Crystal record: SrPbTi2O6 (Cmcm)

This crystal was derived from SrCaTi2O6 (Cmcm) by replacing Ca by Pb.

How was it computed?
Quantum ESPRESSO relaxed the cell in PBE, with GBRV 1.5 ultrasoft PBE pseudopotentials, cutoffs of 40 Ry for the orbitals and 320 Ry for the density, and Gaussian smearing of 0.02 eV. That geometry also served for the hybrid PBEsol0 (VASP).

Computing times, on virtual CPUs of a shared server
Method | k-points | One run
PBE (Quantum ESPRESSO) | 4×4×3 | 2.4 min on 8 CPUs
r2SCAN (VASP) | 4×4×3 | not given
PBEsol0 (VASP) | 2×2×2 | not given
One run is the wall time to compute the 20-atom cell from scratch, at fixed geometry with those k-points, plus any analysis of its bands, orbitals and charges, which differs between methods.

A machine-learned potential finds that this structure, once disturbed, distorts and gains at least 11 meV per atom. Spin-orbit coupling is left out of the properties listed below, though the crystal holds Pb.

Where are the atoms?
The crystal is orthorhombic (Cmcm). Its primitive cell in extended XYZ format, in Å:
20
Lattice="-5.5909 0.0054 0 0.0131 -5.5909 0 0 0 7.8982" pbc="T T T"
O -4.207 -4.213 3.949
O -4.207 -4.213 0
O -1.371 -1.373 3.949
O -1.371 -1.373 0
O -4.2 -1.384 4.098
O -1.378 -4.202 3.8
O -4.2 -1.384 7.749
O -1.378 -4.202 0.149
O -2.676 -5.484 5.924
O -5.48 -2.683 1.975
O -2.902 -0.102 1.975
O -0.098 -2.902 5.924
Pb -2.791 -2.791 5.924
Pb -2.787 -2.794 1.975
Ti -2.795 0.003 3.949
Ti 0.007 -2.795 3.949
Ti -2.795 0.003 0
Ti 0.007 -2.795 0
Sr 0.012 -5.59 5.924
Sr -5.59 0.004 1.975

What does the calculation predict?
Method | Band gap (eV) | Formation energy (eV/atom) | Volume per atom (Å³) | Harmonic-mean hole mass (m_e)
PBE | 1.55 | −2.719 | 12.34 | 0.56
PBEsol0 | 3.33 | n/a | n/a | n/a

In PBE the gap is indirect; the valence edge is mainly O p and Pb s; the conduction edge is mainly Ti d.

What is known of its stability?
At 0 K, the machine-learned potential MACE-MPA-0 finds it unstable, with imaginary vibration at the zone centre (down to 165i cm⁻¹).